Relaxed structures: MoSe2

The amount of Au in MoSe2 was varied, by putting it in place of one Mo atom in cells of 24 and 12 atoms. In each cell the atoms and the lattice relaxed.

MoSe2 (P63/mmc), relaxed in LDA (Quantum ESPRESSO):
{"group": "P6_3/mmc", "cell": {"a": 3.247, "c": 12.719}, "sites": [["Mo", "2c", "1/3", "2/3", 0.25], ["Se", "4f", "1/3", "2/3", 0.6196]]}

MoSe2 (P63/mmc), relaxed in HSE06+D3(BJ) (our DFT code):
{"group": "P6_3/mmc", "cell": {"a": 3.232, "c": 12.492}, "sites": [["Mo", "2c", "1/3", "2/3", 0.25], ["Se", "4f", "1/3", "2/3", 0.6175]]}

Au substituting for Mo in MoSe2 (P63/mmc), 12.5% Au, relaxed in r2SCAN+D3(BJ) (our DFT code):
24
Lattice="6.6056 -0.0002 0 -3.303 5.8155 0 0 0 13.0327" pbc="T T T"
Se -0.003 4.156 1.437
Se 1.615 0.893 1.609
Se 4.986 0.896 1.61
Se 3.299 3.759 1.63
Mo 3.299 1.82 3.255
Au 0.006 2.242 3.255
Mo -1.653 4.766 3.255
Mo 1.645 4.767 3.255
Se 1.615 0.893 4.902
Se 4.986 0.896 4.9
Se 3.299 3.759 4.88
Se -0.003 4.156 5.073
Se -0.003 1.938 8.125
Se 3.3 1.927 8.121
Se -1.661 4.842 8.128
Se 1.654 4.842 8.127
Mo 1.647 0.96 9.771
Mo 4.952 0.96 9.771
Mo -0.003 3.87 9.771
Mo 3.299 3.858 9.771
Se -0.003 1.938 11.418
Se 3.3 1.927 11.422
Se -1.661 4.842 11.415
Se 1.654 4.842 11.415

Au substituting for Mo in MoSe2 (P63/mmc), 12.5% Au, relaxed in rVV10 (our DFT code):
24
Lattice="6.7164 0 0 -3.3582 5.9167 0 0 0 13.1517" pbc="T T T"
Se -0.003 4.234 1.417
Se 1.648 0.907 1.604
Se 5.063 0.907 1.604
Se 3.355 3.83 1.629
Mo 3.355 1.859 3.285
Au -0.002 2.283 3.285
Mo -1.672 4.845 3.285
Mo 1.666 4.845 3.285
Se 3.355 3.83 4.94
Se 1.648 0.907 4.965
Se 5.063 0.907 4.965
Se -0.003 4.234 5.152
Se -0.003 1.971 8.183
Se 3.355 1.961 8.179
Se -1.689 4.925 8.187
Se 1.683 4.925 8.187
Mo 1.675 0.976 9.861
Mo 5.035 0.976 9.861
Mo -0.003 3.937 9.861
Mo 3.355 3.924 9.861
Se -0.003 1.971 11.538
Se 3.355 1.961 11.543
Se -1.689 4.925 11.534
Se 1.683 4.925 11.534

Au substituting for Mo in MoSe2 (P63/mmc), 12.5% Au, relaxed in HSE06+D3(BJ) (our DFT code):
24
Lattice="6.4432 -0.0001 0 -3.2216 5.6796 0 0 0 12.5577" pbc="T T T"
Se -0.004 4.111 1.283
Se 1.553 0.867 1.489
Se 4.889 0.871 1.489
Se 3.217 3.658 1.508
Mo 3.219 1.773 3.136
Au 0.001 2.206 3.136
Mo -1.612 4.636 3.136
Mo 1.604 4.64 3.136
Se 1.553 0.867 4.784
Se 4.889 0.871 4.783
Se 3.217 3.658 4.765
Se -0.004 4.111 4.989
Se -0.003 1.895 7.767
Se 3.218 1.874 7.758
Se -1.626 4.725 7.771
Se 1.619 4.726 7.771
Mo 1.606 0.935 9.415
Mo 4.831 0.935 9.415
Mo -0.003 3.78 9.415
Mo 3.218 3.758 9.415
Se -0.003 1.895 11.064
Se 3.218 1.874 11.072
Se -1.626 4.725 11.059
Se 1.619 4.726 11.059

Au substituting for Mo in MoSe2 (P63/mmc), 12.5% Au, relaxed in LDA (SIESTA):
24
Lattice="6.5292 0.0002 0 -3.2644 5.7455 0 0 0 12.8007" pbc="T T T"
Se -0.003 4.123 1.306
Se 1.585 0.882 1.524
Se 4.937 0.882 1.524
Se 3.261 3.716 1.544
Mo 3.261 1.808 3.197
Au -0.002 2.221 3.197
Mo -1.61 4.686 3.197
Mo 1.604 4.686 3.197
Se 1.585 0.882 4.87
Se 4.937 0.882 4.871
Se 3.261 3.716 4.85
Se -0.003 4.123 5.088
Se -0.002 1.917 7.923
Se 3.262 1.902 7.915
Se -1.644 4.784 7.928
Se 1.639 4.784 7.928
Mo 1.63 0.95 9.597
Mo 4.895 0.95 9.597
Mo -0.002 3.825 9.597
Mo 3.263 3.807 9.597
Se -0.002 1.917 11.272
Se 3.262 1.902 11.279
Se -1.644 4.784 11.267
Se 1.639 4.784 11.267

Au substituting for Mo in MoSe2 (P63/mmc), 25% Au, relaxed in r2SCAN+D3(BJ) (our DFT code):
12
Lattice="3.3285 0.0091 0 -1.6564 2.8872 0 0 0 26.3632" pbc="T T T"
Se 2.234 0.638 1.457
Au -0.256 2.076 3.308
Se 2.234 0.638 5.159
Se -0.111 1.992 8.366
Mo 1.551 1.032 10.01
Se -0.113 1.993 11.656
Se 1.551 1.032 14.845
Mo -0.112 1.993 16.49
Se 1.551 1.032 18.135
Se -0.113 1.993 21.323
Mo 1.551 1.032 22.969
Se -0.111 1.992 24.613

Au substituting for Mo in MoSe2 (P63/mmc), 25% Au, relaxed in rVV10 (our DFT code):
12
Lattice="3.3844 0.01 0 -1.6836 2.936 0 0 0 26.5774" pbc="T T T"
Se 2.342 0.609 1.427
Au -0.189 2.07 3.335
Se 2.342 0.609 5.243
Se -0.136 2.039 8.422
Mo 1.555 1.063 10.097
Se -0.137 2.04 11.773
Se 1.553 1.064 14.948
Mo -0.138 2.041 16.623
Se 1.553 1.064 18.299
Se -0.137 2.04 21.474
Mo 1.555 1.063 23.15
Se -0.136 2.039 24.825

Au substituting for Mo in MoSe2 (P63/mmc), 25% Au, relaxed in LDA (Quantum ESPRESSO):
12
Lattice="3.2647 0.014 0 -1.6202 2.8343 0 0 0 25.7437" pbc="T T T"
Se 2.166 0.645 1.367
Au -0.27 2.052 3.23
Se 2.166 0.645 5.093
Se -0.099 1.953 8.124
Mo 1.531 1.012 9.772
Se -0.101 1.954 11.422
Se 1.534 1.01 14.453
Mo -0.098 1.952 16.102
Se 1.534 1.01 17.751
Se -0.101 1.954 20.782
Mo 1.531 1.012 22.432
Se -0.099 1.953 24.08

Au substituting for Mo in MoSe2 (P63/mmc), 25% Au, relaxed in HSE06+D3(BJ) (VASP):
12
Lattice="3.2462 0.0146 0 -1.6104 2.8186 0 0 0 25.4033" pbc="T T T"
Se 2.137 0.652 1.316
Au -0.285 2.05 3.187
Se 2.137 0.652 5.059
Se -0.092 1.939 8.01
Mo 1.529 1.003 9.655
Se -0.094 1.94 11.304
Se 1.53 1.003 14.242
Mo -0.092 1.939 15.889
Se 1.53 1.003 17.537
Se -0.094 1.94 20.475
Mo 1.529 1.003 22.124
Se -0.092 1.939 23.769
